Relaxed structures from a DFT study of interstitial B in LiNbO3 (R3c)

They can include metastable forms and reference structures, such as a clean host or a free molecule. Learned potentials proposed many of the starting structures, and made any amorphous part.

A periodic cell (BLi38Nb38O114, charge +3), relaxed in r2SCAN:
191
Lattice="7.7065 10.3818 4.6279 12.8441 -1.4831 -4.6279 -5.1376 11.8649 -4.6279" pbc="T T T"
O 8.445 8.936 -7.732
O 6.176 10.514 -7.622
O 8.671 11.941 -7.455
Li 5.061 8.884 -6.938
Li 10.349 8.882 -6.947
Nb 7.722 10.045 -6.356
Nb 10.354 14.983 -6.374
Nb 10.271 5.931 -6.241
Nb 2.567 10.363 -6.228
B 8.456 12.489 -6.218
O 7.345 12.007 -5.53
O 9.262 13.345 -5.518
O 6.809 5.745 -5.358
O 11.948 5.736 -5.355
O 9.579 7.452 -5.352
O 11.84 9.018 -5.358
O 4.267 10.183 -5.375
O 9.367 10.173 -5.377
O 1.91 11.93 -5.355
O 11.897 14.63 -5.355
O 11.837 17.909 -5.362
O 12.197 2.945 -5.288
O 9.282 4.555 -5.348
O 4.444 7.476 -5.34
O 6.721 8.913 -5.325
O 1.576 9.021 -5.339
O -0.897 10.208 -5.341
O 12.171 11.922 -5.35
O 4.179 13.462 -5.344
O 6.832 14.673 -5.266
O 9.568 16.343 -5.338
Li 10.281 2.949 -4.621
Li 7.709 7.335 -4.551
Li 2.555 7.407 -4.606
Li 12.837 7.433 -4.612
Li 0.069 11.823 -4.629
Li 5.093 11.835 -4.603
Li 7.7 16.349 -4.599
Li 12.791 16.286 -4.604
Li 10.35 11.798 -4.52
Nb -2.362 13.383 -4.049
Nb 15.362 17.665 -4.014
Nb 10.261 -0.004 -3.916
Nb 7.759 4.423 -3.932
Nb 12.836 4.503 -3.918
Nb 0.003 8.899 -3.904
Nb 5.09 8.889 -3.885
Nb 10.279 8.891 -3.922
Nb 2.573 13.324 -3.93
Nb 12.837 13.34 -3.903
Nb 10.26 17.797 -3.908
Nb 7.688 13.414 -3.821
Li 12.8 1.59 -3.695
O 10.963 1.548 -3.061
O 13.85 3.096 -3.083
O 10.943 10.437 -3.051
O 5.825 10.462 -3.091
O 8.698 12.004 -3.052
O -1.843 14.912 -3.078
O 13.511 14.901 -3.052
O 8.613 -0.181 -3.023
O 5.827 1.549 -3.044
O 3.553 3.094 -3.023
O 8.704 3.084 -3.021
O 6.025 4.284 -3.049
O 11.178 4.266 -3.026
O 3.251 6.003 -3.037
O 8.374 5.986 -3.043
O 13.54 6.008 -3.028
O 0.992 7.544 -3.03
O 6.105 7.545 -3.015
O 11.265 7.533 -3.041
O -1.68 8.702 -3.029
O 3.433 8.744 -3.018
O 8.586 8.707 -3.038
O 13.726 8.731 -3.026
O 16.09 10.442 -3.038
O 0.675 10.452 -3.04
O -1.589 11.998 -3.027
O 3.561 11.978 -3.04
O 13.833 11.989 -3.027
O 0.901 13.163 -3.045
O 6.019 13.164 -3.05
O 11.157 13.158 -3.045
O 16.306 13.162 -3.043
O 3.255 14.89 -3.04
O 8.459 14.899 -3.009
O 0.976 16.431 -3.036
O 6.146 16.431 -3.027
O 11.275 16.449 -3.043
O 16.402 16.42 -3.047
O 3.454 17.608 -3.047
O 8.591 17.62 -3.03
O 13.747 17.641 -3.033
O 10.947 19.345 -3.042
Li 7.728 1.474 -2.296
Li 0.013 5.947 -2.307
Li 10.271 5.918 -2.282
Li 5.128 5.967 -2.336
Li 15.41 6.02 -2.305
Li 2.546 10.389 -2.281
Li 7.704 10.397 -2.337
Li 12.83 10.388 -2.289
Li 0.013 14.816 -2.277
Li 5.147 14.83 -2.294
Li 10.313 14.837 -2.284
Li 15.39 14.806 -2.295
Li 7.694 19.291 -2.303
Nb 5.215 3.052 -1.672
Nb 10.338 2.954 -1.578
Nb 2.56 7.42 -1.584
Nb 7.731 7.443 -1.619
Nb 12.831 7.431 -1.584
Nb 17.971 7.405 -1.603
Nb 5.121 11.835 -1.587
Nb 15.411 11.848 -1.596
Nb 0.008 11.864 -1.593
Nb 10.267 11.863 -1.587
Nb 2.593 16.255 -1.643
Nb 7.707 16.337 -1.572
Nb 12.846 16.318 -1.589
Nb 5.136 20.771 -1.585
O 1.867 0.06 -0.667
O 4.191 1.601 -0.744
O 1.622 2.767 -0.68
O 6.83 2.798 -0.73
O 4.448 4.504 -0.727
O 9.621 4.496 -0.725
O 6.716 6.04 -0.73
O 1.561 6.055 -0.735
O 11.845 6.064 -0.715
O 4.24 7.237 -0.721
O 9.373 7.233 -0.718
O 14.517 7.228 -0.726
O 7.009 8.948 -0.716
O 17.323 8.95 -0.703
O 1.873 8.959 -0.708
O 12.152 8.964 -0.707
O 4.142 10.482 -0.72
O 9.275 10.488 -0.742
O 14.423 10.498 -0.713
O 19.611 10.538 -0.66
O 1.682 11.684 -0.723
O 6.813 11.678 -0.745
O 11.947 11.68 -0.723
O 17.098 11.661 -0.724
O 4.457 13.397 -0.74
O 9.592 13.405 -0.716
O 14.737 13.402 -0.725
O 6.715 14.95 -0.733
O 1.565 14.959 -0.73
O 11.845 14.951 -0.725
O 4.241 16.131 -0.721
O 9.383 16.15 -0.711
O 1.863 17.836 -0.735
O 7.017 17.868 -0.708
O 4.143 19.392 -0.738
O 1.675 20.566 -0.733
Li 2.541 4.462 -0.084
Li 7.707 13.342 -0.052
Li 7.762 4.443 -0.015
Li 5.118 8.9 0.021
Li 10.272 8.899 0.03
Li 15.404 8.889 0.015
Li 2.571 13.343 0.021
Li 12.846 13.339 -0.031
Li 5.153 17.803 0.007
Nb 5.23 5.945 0.653
Nb 10.286 5.926 0.726
Nb 2.549 10.384 0.723
Nb 7.696 10.365 0.697
Nb 12.841 10.386 0.726
Nb 5.127 14.828 0.707
Nb 10.291 14.843 0.71
O 3.469 5.8 1.584
O 5.832 7.472 1.583
O 10.948 7.474 1.603
O 3.573 9.033 1.593
O 8.703 9.034 1.596
O 13.842 9.026 1.603
O 6.039 10.212 1.606
O 11.169 10.209 1.614
O 8.411 11.918 1.559
O 6.115 13.437 1.576
O 8.594 14.673 1.583
O 5.823 16.35 1.598
Li 10.282 11.867 2.245
Li 7.731 7.424 2.282
Li 5.11 11.852 2.322
Nb 7.7 13.341 2.911
Li 7.677 10.336 4.462

A periodic cell (BLi38Nb38O114, charge +1), relaxed in r2SCAN:
191
Lattice="7.7065 10.3818 4.6279 12.8441 -1.4831 -4.6279 -5.1376 11.8649 -4.6279" pbc="T T T"
O 6.04 10.382 -7.856
O 8.563 11.651 -7.726
O 8.451 8.918 -7.607
Li 10.322 8.887 -6.917
Li 7.706 13.337 -6.944
Li 5.139 8.899 -6.719
Nb 2.56 10.411 -6.261
Nb 7.737 10.375 -6.261
Nb 10.25 14.832 -6.251
Nb 10.299 5.924 -6.228
O 12.151 3.024 -5.356
O 9.297 4.58 -5.351
O 6.819 5.78 -5.414
O 11.98 5.758 -5.357
O 4.469 7.482 -5.402
O 9.619 7.479 -5.367
O 1.597 9.002 -5.414
O 6.7 9.028 -5.402
O 11.854 9.034 -5.37
O -0.867 10.198 -5.378
O 4.246 10.187 -5.403
O 6.999 11.914 -5.413
O 12.167 11.925 -5.353
O 4.127 13.489 -5.368
O 9.265 13.451 -5.378
O 11.924 14.637 -5.378
O 6.799 14.661 -5.352
O 9.365 10.231 -5.345
O 1.873 11.893 -5.345
O 9.534 16.336 -5.322
O 11.788 17.735 -5.321
Li 12.871 16.224 -4.676
Li 10.287 3.02 -4.605
Li 2.58 7.405 -4.648
Li 7.712 7.431 -4.65
Li 12.87 7.429 -4.619
Li -0.008 11.866 -4.616
Li 5.123 11.862 -4.649
Li 10.28 11.873 -4.616
Li 7.655 16.298 -4.605
Nb 10.234 0.084 -3.918
Nb 7.691 4.456 -3.944
Nb 12.849 4.46 -3.913
Nb 0.012 8.909 -3.944
Nb 5.138 8.899 -3.928
Nb 10.294 8.884 -3.921
Nb -2.563 13.342 -3.934
Nb 7.708 13.332 -3.945
Nb 12.836 13.345 -3.933
Nb 2.571 13.372 -3.921
Nb 10.224 17.72 -3.919
Nb 15.505 17.791 -3.918
O 13.676 17.759 -3.227
O 11.11 19.32 -3.228
O 13.823 3.068 -3.053
O 3.242 5.98 -3.075
O 8.387 6.005 -3.071
O 1.007 7.533 -3.07
O 6.126 7.542 -3.051
O 11.295 7.532 -3.053
O 3.468 8.723 -3.051
O 8.612 8.717 -3.074
O 16.124 10.468 -3.054
O 3.559 12.001 -3.074
O 13.839 12.004 -3.05
O 6.02 13.161 -3.07
O 16.296 13.192 -3.052
O -1.902 14.883 -3.052
O 3.242 14.916 -3.055
O 8.368 14.868 -3.051
O 13.512 14.938 -3.098
O 8.601 -0.106 -2.98
O 5.822 1.54 -3.041
O 10.979 1.582 -3.03
O 3.556 3.079 -3.046
O 8.692 3.118 -3.05
O 6.023 4.284 -3.047
O 11.169 4.293 -3.042
O 13.561 5.978 -3.037
O -1.646 8.712 -3.05
O 13.801 8.687 -3.039
O 0.697 10.44 -3.047
O 5.82 10.432 -3.05
O 10.969 10.439 -3.046
O -1.578 11.986 -3.043
O 8.693 11.974 -3.048
O 0.888 13.178 -3.046
O 11.168 13.171 -3.042
O 6.112 16.427 -3.042
O 11.205 16.401 -2.98
O 16.433 16.399 -3.031
O 0.99 16.509 -3.04
O 8.555 17.615 -3.03
O 3.456 17.654 -3.038
Li 7.693 1.529 -2.288
Li 0 5.922 -2.309
Li 5.122 5.948 -2.316
Li 10.285 5.939 -2.309
Li 15.545 6.004 -2.271
Li 2.59 10.387 -2.313
Li 7.702 10.36 -2.314
Li 12.868 10.368 -2.316
Li 5.127 14.837 -2.31
Li 10.242 14.797 -2.289
Li 15.404 14.838 -2.317
Li 0.001 14.858 -2.316
Li 7.717 19.286 -2.317
Nb -0.029 2.966 -1.602
Nb 5.121 2.977 -1.615
Nb 10.27 2.991 -1.601
Nb 2.53 7.401 -1.631
Nb 7.738 7.388 -1.631
Nb 12.859 7.391 -1.602
Nb 10.275 11.845 -1.615
Nb 0.017 11.874 -1.614
Nb 5.146 11.907 -1.63
Nb 15.428 11.885 -1.622
Nb 2.583 16.339 -1.603
Nb 7.688 16.297 -1.601
Nb 12.823 16.292 -1.632
Nb 5.149 20.741 -1.623
O 1.913 0.043 -0.75
O 4.24 7.21 -0.8
O 7.051 8.963 -0.799
O 4.125 10.523 -0.797
O 4.14 1.609 -0.726
O 1.658 2.766 -0.745
O 6.8 2.784 -0.743
O 4.451 4.514 -0.709
O 9.576 4.531 -0.729
O 1.565 6.029 -0.747
O 11.858 6.046 -0.727
O 6.718 6.083 -0.712
O 9.411 7.24 -0.747
O 14.535 7.215 -0.737
O 1.915 8.937 -0.708
O 12.189 8.953 -0.743
O 17.172 9.104 -0.691
O 9.277 10.497 -0.71
O 14.421 10.535 -0.749
O 19.53 10.502 -0.739
O 1.683 11.684 -0.708
O 6.784 11.674 -0.709
O 11.95 11.681 -0.726
O 17.088 11.757 -0.692
O 4.44 13.429 -0.746
O 9.603 13.397 -0.742
O 14.724 13.431 -0.75
O 6.704 14.926 -0.729
O 1.566 14.979 -0.743
O 11.884 14.955 -0.716
O 4.25 16.146 -0.728
O 9.374 16.11 -0.74
O 7.025 17.839 -0.724
O 1.9 17.881 -0.738
O 4.208 19.37 -0.692
O 1.867 20.622 -0.691
Li 5.138 8.899 -0.511
Nb 17.982 7.416 -0.26
Li 0.064 0.07 -0.048
Li 2.546 4.435 -0.003
Li 7.683 4.464 0.009
Li 10.299 8.888 -0.002
Li 15.321 8.92 -0.048
Li 7.706 13.32 0.01
Li 12.848 13.341 0.012
Li 2.567 13.375 -0.002
Li 5.178 17.762 0.024
Nb 10.263 5.933 0.715
Nb 5.096 5.954 0.69
Nb 7.709 10.337 0.691
Nb 2.608 10.405 0.692
Nb 12.846 10.39 0.694
Nb 5.144 14.821 0.715
Nb 10.252 14.821 0.707
O 5.689 7.615 1.524
O 13.887 9.009 1.53
O 3.751 9.064 1.528
O 5.974 10.018 1.525
O 3.424 5.765 1.573
O 10.983 7.473 1.575
O 8.709 8.982 1.574
O 11.181 10.194 1.577
O 8.33 11.885 1.589
O 6.104 13.447 1.59
O 8.581 14.633 1.575
O 5.839 16.361 1.586
B 5.139 8.899 1.945
Li 10.252 11.852 2.312
Li 7.575 7.498 2.359
Li 5.134 11.714 2.358

A periodic cell (BLi38Nb38O114, charge -1), relaxed in r2SCAN:
191
Lattice="7.7065 10.3818 4.6279 12.8441 -1.4831 -4.6279 -5.1376 11.8649 -4.6279" pbc="T T T"
Li 7.709 10.381 -9.223
O 8.394 8.945 -7.663
O 6.118 10.479 -7.682
O 8.557 11.659 -7.69
Li 5.138 8.893 -6.918
Li 10.253 8.882 -6.927
Li 7.698 13.314 -6.905
Nb 10.291 5.931 -6.221
Nb 2.568 10.371 -6.229
Nb 7.694 10.37 -6.223
Nb 10.294 14.841 -6.204
O 9.278 4.563 -5.357
O 9.596 7.473 -5.353
O 6.707 9.002 -5.371
O 11.86 9.02 -5.363
O -0.891 10.213 -5.357
O 9.382 10.197 -5.355
O 1.885 11.924 -5.373
O 4.124 13.476 -5.375
O 11.836 17.921 -5.413
O 12.105 2.992 -5.343
O 6.816 5.754 -5.343
O 11.941 5.752 -5.329
O 4.448 7.467 -5.343
O 1.58 9.017 -5.33
O 4.244 10.199 -5.349
O 6.995 11.896 -5.347
O 12.145 11.905 -5.336
O 9.238 13.396 -5.342
O 6.807 14.648 -5.344
O 9.569 16.374 -5.305
O 11.927 14.62 -5.241
Li 10.258 2.954 -4.603
Li 7.709 7.421 -4.614
Li 12.851 7.402 -4.643
Li 0 11.873 -4.64
Li 5.127 11.881 -4.631
Li 10.263 11.857 -4.603
Li 7.705 16.307 -4.594
Li 12.842 16.313 -4.628
Li 2.57 7.433 -4.542
Nb 10.269 -0.026 -3.941
Nb 7.721 4.44 -3.919
Nb 12.869 4.409 -3.916
Nb -0.004 8.898 -3.888
Nb 5.13 8.896 -3.899
Nb 10.292 8.901 -3.917
Nb 7.769 13.34 -3.931
Nb 12.862 13.342 -3.886
Nb -2.614 13.355 -3.928
Nb 2.572 13.356 -3.926
Nb 10.28 17.794 -3.913
Nb 15.423 17.769 -3.888
O 8.593 -0.203 -3.065
O 6.168 7.534 -3.066
O 8.615 8.716 -3.056
O 0.69 10.456 -3.053
O -1.591 11.948 -3.057
O 3.563 11.991 -3.074
O 0.878 13.179 -3.056
O 6.033 13.18 -3.07
O 5.815 1.54 -3.013
O 10.945 1.498 -3.037
O 13.798 3.039 -3.004
O 3.567 3.086 -3.028
O 8.694 3.071 -3.049
O 11.156 4.243 -3.047
O 6.034 4.267 -3.046
O 3.279 5.981 -2.972
O 8.416 5.98 -3.042
O 13.532 5.954 -3.028
O 11.293 7.534 -3.047
O -1.709 8.731 -3.04
O 3.468 8.697 -3.035
O 13.762 8.713 -3.036
O 5.835 10.429 -3.032
O 10.968 10.43 -3.03
O 16.116 10.398 -3.034
O 13.842 11.943 -3.022
O 8.698 11.965 -3.003
O 11.172 13.149 -3.004
O 16.3 13.151 -3.032
O 3.251 14.886 -3.041
O 8.408 14.883 -3.019
O 13.544 14.865 -2.996
O 6.158 16.439 -3.039
O 11.284 16.435 -3.043
O 16.392 16.412 -3.018
O 3.487 17.618 -3.023
O 8.615 17.635 -3.019
O 13.73 17.615 -3.031
O 10.971 19.336 -3.041
O 0.912 7.559 -2.949
O -1.904 14.76 -2.938
O 0.993 16.454 -2.933
Li 5.203 5.944 -2.351
Li 2.589 10.36 -2.36
Li 7.707 1.474 -2.3
Li -0.005 5.916 -2.274
Li 10.304 5.918 -2.309
Li 7.716 10.353 -2.303
Li 12.842 10.367 -2.267
Li 10.291 14.83 -2.278
Li 15.421 14.81 -2.279
Li -0.002 14.874 -2.289
Li 5.131 14.863 -2.304
Li 7.709 19.279 -2.278
Li 15.37 5.803 -2.213
Nb -0.082 11.893 -1.667
Nb -0.038 2.971 -1.613
Nb 5.121 3.003 -1.587
Nb 10.288 2.972 -1.607
Nb 7.738 7.406 -1.613
Nb 12.853 7.403 -1.602
Nb 18.053 7.383 -1.64
Nb 15.414 11.838 -1.605
Nb 5.179 11.932 -1.646
Nb 10.291 11.883 -1.586
Nb 2.476 16.319 -1.637
Nb 7.719 16.32 -1.587
Nb 12.847 16.32 -1.589
Nb 5.146 20.751 -1.595
Nb 2.537 7.395 -1.528
O 4.439 4.588 -0.754
O 1.497 5.938 -0.76
O 6.739 6.053 -0.751
O 4.522 7.598 -0.772
O 17.29 8.926 -0.805
O 7.11 8.988 -0.76
O 1.829 9.099 -0.823
O 19.554 10.474 -0.752
O 4.129 10.591 -0.784
O 1.871 0.04 -0.743
O 4.132 1.634 -0.718
O 1.652 2.785 -0.704
O 6.793 2.815 -0.715
O 9.596 4.501 -0.717
O 11.87 6.041 -0.728
O 9.419 7.229 -0.733
O 14.541 7.233 -0.741
O 12.175 8.942 -0.719
O 9.319 10.5 -0.695
O 14.427 10.484 -0.708
O 6.821 11.694 -0.719
O 11.969 11.68 -0.71
O 17.095 11.67 -0.735
O 1.66 11.777 -0.729
O 4.457 13.431 -0.738
O 9.6 13.406 -0.707
O 14.74 13.386 -0.719
O 1.563 14.935 -0.681
O 6.733 14.96 -0.722
O 11.851 14.957 -0.71
O 4.233 16.115 -0.721
O 9.397 16.155 -0.695
O 1.894 17.871 -0.691
O 7.029 17.861 -0.716
O 4.135 19.395 -0.719
O 1.669 20.611 -0.693
Li 5.322 9.239 -0.153
Li 7.683 4.466 0.048
Li 10.301 8.884 0.018
Li 15.429 8.882 -0.001
Li 12.85 13.346 0.032
Li 2.585 13.41 0.016
Li 7.711 13.363 0.03
Li 5.126 17.779 0
Li 2.557 4.458 0.056
B 3.62 7.702 0.363
Nb 2.458 10.507 0.547
Nb 5.126 6.043 0.641
Nb 10.281 5.928 0.716
Nb 7.764 10.388 0.71
Nb 12.855 10.383 0.729
Nb 5.107 14.871 0.683
Nb 10.287 14.861 0.743
O 3.576 8.828 1.248
O 6.038 10.188 1.534
O 5.951 7.455 1.649
O 10.972 7.471 1.589
O 8.709 9.005 1.591
O 13.831 9.005 1.6
O 11.172 10.199 1.592
O 8.414 11.924 1.595
O 6.137 13.488 1.566
O 8.604 14.65 1.597
O 5.824 16.384 1.593
O 3.473 5.462 1.689
Li 5.141 11.858 2.296
Li 10.289 11.865 2.337
Li 7.765 7.395 2.356

A periodic cell (BLi38Nb38O114, charge +2, atomic moments summing to 0.9 μB), relaxed in r2SCAN:
191
Lattice="7.7065 10.3818 4.6279 12.8441 -1.4831 -4.6279 -5.1376 11.8649 -4.6279" pbc="T T T"
O 8.445 8.949 -7.744
O 6.171 10.516 -7.629
O 8.632 11.96 -7.428
Li 5.05 8.881 -6.965
Li 10.344 8.881 -6.953
Nb 7.72 10.052 -6.363
Nb 10.392 14.949 -6.404
Nb 2.577 10.342 -6.252
Nb 10.271 5.936 -6.239
B 8.419 12.5 -6.187
O 7.311 12 -5.504
O 9.218 13.354 -5.479
O 9.289 4.566 -5.356
O 6.82 5.756 -5.362
O 11.953 5.751 -5.364
O 9.58 7.47 -5.364
O 11.847 9.026 -5.357
O 4.274 10.181 -5.385
O 9.367 10.189 -5.385
O 1.918 11.919 -5.361
O 12.166 11.925 -5.35
O 4.19 13.458 -5.352
O 11.85 17.917 -5.356
O 12.195 2.962 -5.298
O 4.448 7.476 -5.339
O 6.724 8.918 -5.328
O 1.574 9.021 -5.342
O -0.892 10.217 -5.343
O 11.923 14.646 -5.34
O 6.823 14.681 -5.26
O 9.576 16.365 -5.327
Li 10.276 2.96 -4.619
Li 7.719 7.343 -4.557
Li 2.558 7.417 -4.608
Li 12.837 7.441 -4.614
Li 0.062 11.839 -4.629
Li 5.113 11.838 -4.618
Li 7.721 16.349 -4.619
Li 12.796 16.297 -4.613
Li 10.346 11.818 -4.524
Nb 2.571 13.318 -3.95
Nb -2.415 13.351 -4.028
Nb 15.369 17.664 -4.03
Nb 10.26 -0.005 -3.928
Nb 7.742 4.433 -3.92
Nb 12.84 4.516 -3.919
Nb 0.004 8.909 -3.905
Nb 5.097 8.896 -3.888
Nb 10.279 8.903 -3.927
Nb 12.84 13.353 -3.905
Nb 10.24 17.754 -3.938
Nb 7.695 13.431 -3.809
Li 12.805 1.606 -3.688
O 10.966 1.552 -3.069
O 13.846 3.121 -3.085
O 5.831 10.464 -3.092
O 10.946 10.451 -3.056
O 11.158 13.171 -3.051
O 16.407 16.427 -3.051
O 3.459 17.614 -3.051
O 10.926 19.342 -3.056
O 8.613 -0.175 -3.033
O 5.822 1.551 -3.036
O 3.56 3.102 -3.021
O 8.709 3.091 -3.026
O 6.04 4.307 -3.048
O 11.181 4.275 -3.028
O 3.255 6.008 -3.038
O 8.39 6.001 -3.046
O 13.538 6.028 -3.038
O 0.994 7.55 -3.033
O 6.107 7.549 -3.019
O 11.26 7.544 -3.046
O -1.678 8.712 -3.036
O 8.591 8.724 -3.048
O 13.725 8.745 -3.032
O 3.434 8.752 -3.028
O 16.093 10.449 -3.041
O 0.682 10.455 -3.038
O -1.582 11.983 -3.028
O 3.57 11.981 -3.05
O 8.695 12.013 -3.038
O 13.836 11.995 -3.031
O 0.905 13.164 -3.047
O 6.017 13.175 -3.044
O 16.309 13.172 -3.044
O -1.891 14.925 -3.02
O 3.253 14.885 -3.042
O 8.465 14.914 -2.998
O 13.528 14.896 -3.042
O 0.976 16.441 -3.038
O 6.144 16.434 -3.028
O 11.287 16.45 -3.038
O 8.581 17.628 -3.02
O 13.754 17.645 -3.037
Li 7.73 1.483 -2.299
Li 10.273 5.927 -2.291
Li 0.015 5.955 -2.309
Li 5.136 5.959 -2.322
Li 15.402 6.005 -2.288
Li 2.55 10.4 -2.287
Li 7.71 10.402 -2.335
Li 12.832 10.399 -2.297
Li 0.002 14.818 -2.311
Li 5.143 14.831 -2.301
Li 10.326 14.845 -2.284
Li 15.404 14.816 -2.284
Li 7.696 19.297 -2.301
Nb 5.205 3.022 -1.653
Nb 2.588 16.249 -1.656
Nb 10.338 2.956 -1.586
Nb 2.562 7.43 -1.589
Nb 7.735 7.442 -1.62
Nb 12.834 7.439 -1.588
Nb 17.977 7.396 -1.616
Nb 5.119 11.847 -1.593
Nb 0.009 11.874 -1.596
Nb 10.274 11.871 -1.588
Nb 15.413 11.859 -1.601
Nb 12.855 16.329 -1.594
Nb 7.708 16.353 -1.572
Nb 5.146 20.772 -1.603
O 1.876 0.071 -0.698
O 4.213 1.658 -0.68
O 1.616 2.778 -0.673
O 6.859 2.794 -0.745
O 4.462 4.53 -0.727
O 9.621 4.499 -0.728
O 1.568 6.064 -0.738
O 6.733 6.057 -0.73
O 11.849 6.07 -0.723
O 9.382 7.243 -0.72
O 14.514 7.243 -0.731
O 4.247 7.257 -0.735
O 1.873 8.967 -0.712
O 7.018 8.963 -0.727
O 12.148 8.977 -0.717
O 17.335 8.96 -0.716
O 4.144 10.489 -0.724
O 9.284 10.5 -0.743
O 14.429 10.506 -0.716
O 19.615 10.545 -0.668
O 1.686 11.692 -0.728
O 6.814 11.69 -0.747
O 11.953 11.697 -0.727
O 17.1 11.672 -0.73
O 4.453 13.404 -0.74
O 9.598 13.416 -0.718
O 14.74 13.409 -0.725
O 1.57 14.952 -0.735
O 6.714 14.959 -0.733
O 11.852 14.959 -0.726
O 4.238 16.14 -0.725
O 9.382 16.161 -0.704
O 1.861 17.834 -0.737
O 7.009 17.877 -0.707
O 4.14 19.398 -0.738
O 1.68 20.57 -0.739
Li 2.553 4.461 -0.081
Li 7.752 4.447 -0.044
Li 5.131 8.906 0.02
Li 10.273 8.907 0.022
Li 15.417 8.88 0.013
Li 2.574 13.345 0.017
Li 7.71 13.357 -0.047
Li 12.853 13.355 -0.015
Li 5.153 17.811 0.007
Nb 5.207 5.946 0.646
Nb 10.287 5.925 0.719
Nb 2.551 10.39 0.722
Nb 7.694 10.375 0.69
Nb 12.847 10.388 0.716
Nb 5.131 14.842 0.701
Nb 10.298 14.849 0.709
O 3.472 5.838 1.581
O 5.836 7.499 1.57
O 10.953 7.475 1.597
O 3.566 9.038 1.594
O 8.705 9.04 1.586
O 13.836 9.032 1.599
O 6.041 10.227 1.597
O 11.175 10.22 1.609
O 8.411 11.928 1.557
O 6.116 13.449 1.571
O 8.601 14.678 1.58
O 5.827 16.362 1.593
Li 7.722 7.433 2.253
Li 5.116 11.86 2.322
Li 10.284 11.867 2.27
Nb 7.704 13.352 2.909
Li 7.686 10.336 4.444
